Orthorhombic Mg2ZnSe2Te from first principles

This crystal was derived from Mg2CdSe2Te (Cmc21) by replacing Cd by Zn.

Structure relaxed by HSE06 in the program VASP. Relaxed separately: r2SCAN (VASP) and the machine-learned potential PET-MAD-S 1.6.

Computing times, on virtual CPUs of a shared Intel Xeon server
Method | k-points | One run
HSE06 (VASP) | 3×3×3 | 6.7 min on 8 CPUs
r2SCAN (VASP) | 4×4×3 | 4.7 min on 2 CPUs
LAK (VASP) | 4×4×3 | 11 min on 1 CPU
LMBJ (VASP) | 4×4×3 | 4.5 min on 1 CPU
PBE0 (VASP) | 2×2×2 | 1.9 min on 4 CPUs
PET-MAD-S 1.6 | n/a | under 1 s on 1 CPU
One run is the wall time to compute the 12-atom cell from scratch, at fixed geometry with those k-points, plus any analysis of its bands, orbitals and charges, which differs between methods. Semilocal runs correct the energies, forces and stresses of HSE06 (VASP) for a coarse k-mesh, and a single run's time leaves them out.

Spin-orbit coupling is left out of the properties listed below, though the crystal holds Te. The HSE06 k-mesh is coarse, which can put its gap about 0.05 eV off.

Property | HSE06 | r2SCAN | PET-MAD-S 1.6
Band gap (eV) | 3.07 | 2.79 | n/a
Formation energy (eV/atom) | −1.114 | −1.131 | −1.145
Volume per atom (Å³) | 27.32 | 27.16 | 27.24
Bulk modulus (GPa) | n/a | n/a | 48
Harmonic-mean electron mass (m_e) | 0.174 | 0.182 | n/a
Harmonic-mean hole mass (m_e) | 0.49 | 0.51 | n/a

In HSE06 the gap is direct; the valence edge is mainly Te p and Se p; the conduction edge is mainly Se s, Te s, Zn s and Mg s. LDA in the program GPAW disagrees on the band gap, giving 1.89 eV.

At 0 K, PET-MAD-S 1.6 finds no imaginary vibration in a supercell of 24 atoms.

data_Mg2ZnSe2Te
_symmetry_space_group_name_H-M 'Cmc21'
_symmetry_Int_Tables_number 36
_cell_length_a 12.719
_cell_length_b 7.396
_cell_length_c 6.97
_cell_angle_alpha 90
_cell_angle_beta 90
_cell_angle_gamma 90
loop_
_atom_site_label
_atom_site_fract_x
_atom_site_fract_y
_atom_site_fract_z
Mg1 0.1749 0.1582 0.0013
Se1 0.1644 0.1677 0.3715
Zn1 0 0.3199 0.4771
Te1 0 0.6605 0.3573

Mg has 3 Se at 2.58 and 1 Te at 2.78 Å; Zn has 2 Se at 2.49 and 2 Te at 2.65 Å.